Relaxed structures: Be2Zn3Se4Te

Biaxial strain was applied to Be2Zn3Se4Te in the (11-20) plane. Positive strain is tensile. Indices refer to the conventional cell of the ordered crystal (R3m). The atoms and the rest of the lattice relaxed, so that the only stress is the imposed one.

Be2Zn3Se4Te (R3m), relaxed in HSE06 (our DFT code):
{"group": "R3m", "cell": {"a": 3.945, "c": 48.465}, "sites": [["Be", "3a", 0, 0, 0.3998], ["Be", "3a", 0, 0, 0.8007], ["Se", "3a", 0, 0, 0.0532], ["Se", "3a", 0, 0, 0.2486], ["Se", "3a", 0, 0, 0.6508], ["Se", "3a", 0, 0, 0.8465], ["Te", "3a", 0, 0, 0.4502], ["Zn", "3a", 0, 0, 0.0023], ["Zn", "3a", 0, 0, 0.1979], ["Zn", "3a", 0, 0, 0.6]]}

Be2Zn3Se4Te (R3m), relaxed in PBEsol+U (VASP):
{"group": "R3m", "cell": {"a": 3.887, "c": 47.667}, "sites": [["Be", "3a", 0, 0, 0.399], ["Be", "3a", 0, 0, 0.8013], ["Se", "3a", 0, 0, 0.0521], ["Se", "3a", 0, 0, 0.2491], ["Se", "3a", 0, 0, 0.6505], ["Se", "3a", 0, 0, 0.8478], ["Te", "3a", 0, 0, 0.4501], ["Zn", "3a", 0, 0, 0.0014], ["Zn", "3a", 0, 0, 0.1986], ["Zn", "3a", 0, 0, 0.6]]}

Be2Zn3Se4Te (R3m), relaxed in r2SCAN+D4 (our DFT code):
{"group": "R3m", "cell": {"a": 3.923, "c": 48.135}, "sites": [["Be", "3a", 0, 0, 0.3994], ["Be", "3a", 0, 0, 0.8011], ["Se", "3a", 0, 0, 0.0527], ["Se", "3a", 0, 0, 0.2488], ["Se", "3a", 0, 0, 0.6506], ["Se", "3a", 0, 0, 0.8471], ["Te", "3a", 0, 0, 0.4501], ["Zn", "3a", 0, 0, 0.0019], ["Zn", "3a", 0, 0, 0.1983], ["Zn", "3a", 0, 0, 0.6]]}

Be2Zn3Se4Te (R3m), -1% biaxial strain in the (11-20) plane, relaxed in HSE06 (our DFT code):
{"group": "Cm", "cell": {"a": 6.765, "b": 3.972, "c": 16.152, "beta": 98.03}, "sites": [["Be", "2a", 0.1013, 0.5, 0.8008], ["Be", "2a", 0.1987, 0, 0.598], ["Se", "2a", 0.1539, 0, 0.4602], ["Se", "2a", 0.252, 0.5, 0.2539], ["Se", "2a", 0.3501, 0, 0.0475], ["Se", "2a", 0.4476, 0.5, 0.8401], ["Te", "2a", 0.0506, 0.5, 0.6494], ["Zn", "2a", 0.3005, 0.5, 0.4066], ["Zn", "2a", 0.3986, 0, 0.2001], ["Zn", "2a", 0.4966, 0.5, 0.9934]]}

Be2Zn3Se4Te (R3m), -1% biaxial strain in the (11-20) plane, relaxed in PBEsol (our DFT code):
{"group": "Cm", "cell": {"a": 6.708, "b": 3.94, "c": 15.996, "beta": 98.04}, "sites": [["Be", "2a", 0.1014, 0.5, 0.802], ["Be", "2a", 0.1984, 0, 0.5976], ["Se", "2a", 0.1536, 0, 0.459], ["Se", "2a", 0.252, 0.5, 0.2534], ["Se", "2a", 0.3503, 0, 0.0476], ["Se", "2a", 0.448, 0.5, 0.8409], ["Te", "2a", 0.0507, 0.5, 0.6495], ["Zn", "2a", 0.3002, 0.5, 0.4058], ["Zn", "2a", 0.3986, 0, 0.2001], ["Zn", "2a", 0.4968, 0.5, 0.9941]]}

Be2Zn3Se4Te (R3m), -1% biaxial strain in the (11-20) plane, relaxed in r2SCAN (our DFT code):
{"group": "Cm", "cell": {"a": 6.753, "b": 3.965, "c": 16.1, "beta": 98.04}, "sites": [["Be", "2a", 0.1017, 0.5, 0.8019], ["Be", "2a", 0.1984, 0, 0.597], ["Se", "2a", 0.1534, 0, 0.4585], ["Se", "2a", 0.2518, 0.5, 0.2533], ["Se", "2a", 0.3502, 0, 0.0479], ["Se", "2a", 0.4481, 0.5, 0.8417], ["Te", "2a", 0.0507, 0.5, 0.6494], ["Zn", "2a", 0.3002, 0.5, 0.4055], ["Zn", "2a", 0.3986, 0, 0.2002], ["Zn", "2a", 0.4969, 0.5, 0.9946]]}

Be2Zn3Se4Te (R3m), -1% biaxial strain in the (11-20) plane, relaxed in r2SCAN+D4 (our DFT code):
{"group": "Cm", "cell": {"a": 6.727, "b": 3.95, "c": 16.042, "beta": 98.03}, "sites": [["Be", "2a", 0.1016, 0.5, 0.802], ["Be", "2a", 0.1984, 0, 0.5971], ["Se", "2a", 0.1534, 0, 0.4585], ["Se", "2a", 0.2519, 0.5, 0.2533], ["Se", "2a", 0.3503, 0, 0.0479], ["Se", "2a", 0.4482, 0.5, 0.8415], ["Te", "2a", 0.0507, 0.5, 0.6494], ["Zn", "2a", 0.3001, 0.5, 0.4055], ["Zn", "2a", 0.3986, 0, 0.2002], ["Zn", "2a", 0.4969, 0.5, 0.9945]]}

Be2Zn3Se4Te (R3m), -2% biaxial strain in the (11-20) plane, relaxed in HSE06 (our DFT code):
{"group": "Cm", "cell": {"a": 6.697, "b": 4.002, "c": 15.989, "beta": 98.03}, "sites": [["Be", "2a", 0.1025, 0.5, 0.8012], ["Be", "2a", 0.198, 0, 0.5983], ["Se", "2a", 0.1542, 0, 0.4599], ["Se", "2a", 0.2527, 0.5, 0.2536], ["Se", "2a", 0.3513, 0, 0.0471], ["Se", "2a", 0.4488, 0.5, 0.8398], ["Te", "2a", 0.0514, 0.5, 0.6492], ["Zn", "2a", 0.2986, 0.5, 0.4068], ["Zn", "2a", 0.397, 0, 0.2004], ["Zn", "2a", 0.4956, 0.5, 0.9937]]}

Be2Zn3Se4Te (R3m), -2% biaxial strain in the (11-20) plane, relaxed in PBEsol (our DFT code):
{"group": "Cm", "cell": {"a": 6.64, "b": 3.97, "c": 15.834, "beta": 98.04}, "sites": [["Be", "2a", 0.1023, 0.5, 0.8024], ["Be", "2a", 0.1974, 0, 0.5979], ["Se", "2a", 0.1539, 0, 0.4587], ["Se", "2a", 0.2528, 0.5, 0.253], ["Se", "2a", 0.3517, 0, 0.0473], ["Se", "2a", 0.4493, 0.5, 0.8405], ["Te", "2a", 0.0515, 0.5, 0.6493], ["Zn", "2a", 0.2982, 0.5, 0.4061], ["Zn", "2a", 0.397, 0, 0.2004], ["Zn", "2a", 0.4959, 0.5, 0.9943]]}

Be2Zn3Se4Te (R3m), -2% biaxial strain in the (11-20) plane, relaxed in r2SCAN (our DFT code):
{"group": "Cm", "cell": {"a": 6.685, "b": 3.994, "c": 15.937, "beta": 98.04}, "sites": [["Be", "2a", 0.1028, 0.5, 0.8022], ["Be", "2a", 0.1977, 0, 0.5973], ["Se", "2a", 0.1537, 0, 0.4582], ["Se", "2a", 0.2526, 0.5, 0.2529], ["Se", "2a", 0.3513, 0, 0.0476], ["Se", "2a", 0.4493, 0.5, 0.8413], ["Te", "2a", 0.0515, 0.5, 0.6492], ["Zn", "2a", 0.2982, 0.5, 0.4058], ["Zn", "2a", 0.3971, 0, 0.2005], ["Zn", "2a", 0.4958, 0.5, 0.9949]]}

Be2Zn3Se4Te (R3m), -2% biaxial strain in the (11-20) plane, relaxed in r2SCAN+D4 (our DFT code):
{"group": "Cm", "cell": {"a": 6.659, "b": 3.98, "c": 15.88, "beta": 98.03}, "sites": [["Be", "2a", 0.1027, 0.5, 0.8023], ["Be", "2a", 0.1976, 0, 0.5974], ["Se", "2a", 0.1537, 0, 0.4582], ["Se", "2a", 0.2526, 0.5, 0.2529], ["Se", "2a", 0.3515, 0, 0.0476], ["Se", "2a", 0.4494, 0.5, 0.8412], ["Te", "2a", 0.0515, 0.5, 0.6493], ["Zn", "2a", 0.2981, 0.5, 0.4058], ["Zn", "2a", 0.397, 0, 0.2005], ["Zn", "2a", 0.4959, 0.5, 0.9948]]}

Be2Zn3Se4Te (R3m), -3% biaxial strain in the (11-20) plane, relaxed in HSE06 (our DFT code):
{"group": "Cm", "cell": {"a": 6.629, "b": 4.033, "c": 15.825, "beta": 98.03}, "sites": [["Be", "2a", 0.1038, 0.5, 0.8016], ["Be", "2a", 0.197, 0, 0.5985], ["Se", "2a", 0.1542, 0, 0.4595], ["Se", "2a", 0.2537, 0.5, 0.2532], ["Se", "2a", 0.3526, 0, 0.0468], ["Se", "2a", 0.4505, 0.5, 0.8395], ["Te", "2a", 0.0521, 0.5, 0.649], ["Zn", "2a", 0.296, 0.5, 0.4071], ["Zn", "2a", 0.3956, 0, 0.2007], ["Zn", "2a", 0.4944, 0.5, 0.994]]}

Be2Zn3Se4Te (R3m), -3% biaxial strain in the (11-20) plane, relaxed in PBEsol (our DFT code):
{"group": "Cm", "cell": {"a": 6.573, "b": 4.003, "c": 15.672, "beta": 98.04}, "sites": [["Be", "2a", 0.1035, 0.5, 0.8028], ["Be", "2a", 0.1963, 0, 0.5982], ["Se", "2a", 0.1539, 0, 0.4584], ["Se", "2a", 0.2539, 0.5, 0.2527], ["Se", "2a", 0.3531, 0, 0.0469], ["Se", "2a", 0.4512, 0.5, 0.8401], ["Te", "2a", 0.0522, 0.5, 0.6491], ["Zn", "2a", 0.2955, 0.5, 0.4064], ["Zn", "2a", 0.3956, 0, 0.2008], ["Zn", "2a", 0.4948, 0.5, 0.9947]]}

Be2Zn3Se4Te (R3m), -3% biaxial strain in the (11-20) plane, relaxed in r2SCAN (our DFT code):
{"group": "Cm", "cell": {"a": 6.617, "b": 4.026, "c": 15.774, "beta": 98.04}, "sites": [["Be", "2a", 0.104, 0.5, 0.8026], ["Be", "2a", 0.1968, 0, 0.5976], ["Se", "2a", 0.1538, 0, 0.4578], ["Se", "2a", 0.2535, 0.5, 0.2525], ["Se", "2a", 0.3526, 0, 0.0473], ["Se", "2a", 0.4509, 0.5, 0.841], ["Te", "2a", 0.0523, 0.5, 0.649], ["Zn", "2a", 0.2958, 0.5, 0.4061], ["Zn", "2a", 0.3956, 0, 0.2009], ["Zn", "2a", 0.4947, 0.5, 0.9953]]}

Be2Zn3Se4Te (R3m), -3% biaxial strain in the (11-20) plane, relaxed in PBEsol+U (VASP):
{"group": "Cm", "cell": {"a": 6.53, "b": 3.975, "c": 15.564, "beta": 98.04}, "sites": [["Be", "2a", 0.1031, 0.5, 0.8043], ["Be", "2a", 0.1957, 0, 0.5968], ["Se", "2a", 0.1536, 0, 0.4557], ["Se", "2a", 0.2535, 0.5, 0.2516], ["Se", "2a", 0.3528, 0, 0.0475], ["Se", "2a", 0.4517, 0.5, 0.8426], ["Te", "2a", 0.0523, 0.5, 0.6492], ["Zn", "2a", 0.2961, 0.5, 0.4049], ["Zn", "2a", 0.3959, 0, 0.2009], ["Zn", "2a", 0.4953, 0.5, 0.9966]]}

Be2Zn3Se4Te (R3m), -3% biaxial strain in the (11-20) plane, relaxed in r2SCAN+D4 (our DFT code):
{"group": "Cm", "cell": {"a": 6.591, "b": 4.012, "c": 15.718, "beta": 98.03}, "sites": [["Be", "2a", 0.104, 0.5, 0.8027], ["Be", "2a", 0.1966, 0, 0.5976], ["Se", "2a", 0.1537, 0, 0.4579], ["Se", "2a", 0.2537, 0.5, 0.2525], ["Se", "2a", 0.3529, 0, 0.0472], ["Se", "2a", 0.4512, 0.5, 0.8408], ["Te", "2a", 0.0523, 0.5, 0.649], ["Zn", "2a", 0.2955, 0.5, 0.4061], ["Zn", "2a", 0.3955, 0, 0.2009], ["Zn", "2a", 0.4947, 0.5, 0.9952]]}

Be2Zn3Se4Te (R3m), -3% biaxial strain in the (11-20) plane, other dimensions held, relaxed in HSE06 (our DFT code):
{"group": "Cm", "cell": {"a": 6.629, "b": 3.945, "c": 15.825, "beta": 98.03}, "sites": [["Be", "2a", 0.1023, 0.5, 0.8016], ["Be", "2a", 0.1979, 0, 0.5986], ["Se", "2a", 0.1539, 0, 0.4602], ["Se", "2a", 0.2529, 0.5, 0.2537], ["Se", "2a", 0.3514, 0, 0.047], ["Se", "2a", 0.4491, 0.5, 0.8394], ["Te", "2a", 0.0513, 0.5, 0.6495], ["Zn", "2a", 0.2983, 0.5, 0.4068], ["Zn", "2a", 0.3973, 0, 0.2001], ["Zn", "2a", 0.4957, 0.5, 0.9932]]}

Be2Zn3Se4Te (R3m), -3% biaxial strain in the (11-20) plane, other dimensions held, relaxed in PBEsol (our DFT code):
{"group": "Cm", "cell": {"a": 6.573, "b": 3.912, "c": 15.672, "beta": 98.04}, "sites": [["Be", "2a", 0.1023, 0.5, 0.8028], ["Be", "2a", 0.1975, 0, 0.5982], ["Se", "2a", 0.1536, 0, 0.4591], ["Se", "2a", 0.2529, 0.5, 0.2532], ["Se", "2a", 0.3516, 0, 0.0472], ["Se", "2a", 0.4495, 0.5, 0.8399], ["Te", "2a", 0.0513, 0.5, 0.6497], ["Zn", "2a", 0.298, 0.5, 0.4061], ["Zn", "2a", 0.3973, 0, 0.2001], ["Zn", "2a", 0.496, 0.5, 0.9937]]}

Be2Zn3Se4Te (R3m), -3% biaxial strain in the (11-20) plane, other dimensions held, relaxed in r2SCAN (our DFT code):
{"group": "Cm", "cell": {"a": 6.617, "b": 3.938, "c": 15.774, "beta": 98.04}, "sites": [["Be", "2a", 0.1025, 0.5, 0.8025], ["Be", "2a", 0.1976, 0, 0.5976], ["Se", "2a", 0.1534, 0, 0.4585], ["Se", "2a", 0.2526, 0.5, 0.253], ["Se", "2a", 0.3514, 0, 0.0475], ["Se", "2a", 0.4495, 0.5, 0.8409], ["Te", "2a", 0.0513, 0.5, 0.6495], ["Zn", "2a", 0.2981, 0.5, 0.4058], ["Zn", "2a", 0.3973, 0, 0.2003], ["Zn", "2a", 0.4961, 0.5, 0.9944]]}

Be2Zn3Se4Te (R3m), -3% biaxial strain in the (11-20) plane, other dimensions held, relaxed in r2SCAN+D4 (our DFT code):
{"group": "Cm", "cell": {"a": 6.591, "b": 3.923, "c": 15.718, "beta": 98.03}, "sites": [["Be", "2a", 0.1026, 0.5, 0.8026], ["Be", "2a", 0.1976, 0, 0.5977], ["Se", "2a", 0.1534, 0, 0.4586], ["Se", "2a", 0.2527, 0.5, 0.253], ["Se", "2a", 0.3516, 0, 0.0474], ["Se", "2a", 0.4496, 0.5, 0.8407], ["Te", "2a", 0.0514, 0.5, 0.6495], ["Zn", "2a", 0.2979, 0.5, 0.4058], ["Zn", "2a", 0.3973, 0, 0.2003], ["Zn", "2a", 0.4961, 0.5, 0.9943]]}
